Crystal record: Hf2Pt2GaBi (I-42d)

The starting structure is a calculated one from the Open Quantum Materials Database.

How was it computed?
r2SCAN: meta-GGA DFT (our DFT code), gave the structure
HSE06: hybrid DFT (VASP), at the r2SCAN geometry
PBEsol: plane-wave DFT (our DFT code), relaxed for itself
PET-MAD-S 1.6: machine-learned potential, relaxed for itself

Computing times, on virtual CPUs of a shared AMD EPYC server
Method | k-points | One run
r2SCAN (our DFT code) | 6×6×6 | 95 s on 2 CPUs
r2SCAN (VASP) | 6×6×6 | not given
PBEsol (our DFT code) | 6×6×6 | 1.9 min on 1 CPU
MS1 (VASP) | 6×6×6 | not given
r2SCAN+D3(BJ)-ATM (our DFT code) | 6×6×6 | 2.1 min on 1 CPU
HSE12 (VASP) | 3×3×3 | not given
HSE06 (VASP) | 3×3×3 | not given
HSE06 (our DFT code) | 3×3×3 | 91 s on 2 CPUs
PET-MAD-S 1.6 | n/a | under 1 s on 1 CPU
One run is the wall time to compute the 12-atom cell from scratch, at fixed geometry with those k-points, plus any analysis of its bands, orbitals and charges, which differs between methods.

Spin-orbit coupling is left out of the properties listed below, though the crystal holds Bi and Pt.

Where are the atoms?
data_Hf2Pt2GaBi
_symmetry_space_group_name_H-M 'I-42d'
_symmetry_Int_Tables_number 122
_cell_length_a 6.331
_cell_length_b 6.331
_cell_length_c 12.597
_cell_angle_alpha 90
_cell_angle_beta 90
_cell_angle_gamma 90
loop_
_atom_site_label
_atom_site_fract_x
_atom_site_fract_y
_atom_site_fract_z
Ga1 0 0 0
Hf1 0 0 0.244
Pt1 0.25 0.2648 0.375
Bi1 0 0 0.5

What does the calculation predict?
Property | Method and value
Band gap (eV) | r2SCAN gives 0.95, HSE06 gives 1.12, PBEsol gives 0.82
Formation energy (eV/atom) | r2SCAN gives −0.920, PBEsol gives −0.814, PET-MAD-S 1.6 gives −0.900
Volume per atom (Å³) | r2SCAN gives 21.04, PBEsol gives 20.71, PET-MAD-S 1.6 gives 20.96
Bulk modulus (GPa) | PBEsol gives 143, PET-MAD-S 1.6 gives 132
Harmonic-mean electron mass (m_e) | r2SCAN gives 0.698, PBEsol gives 0.686
Harmonic-mean hole mass (m_e) | r2SCAN gives 0.34, PBEsol gives 0.37
Shear modulus (GPa) | PBEsol gives 59, PET-MAD-S 1.6 gives 52

In r2SCAN the gap is direct; the valence edge is mainly Hf d; the conduction edge is mainly Hf d and Pt d.

What is known of its stability?
At 0 K, PBEsol finds no imaginary vibration at the zone centre.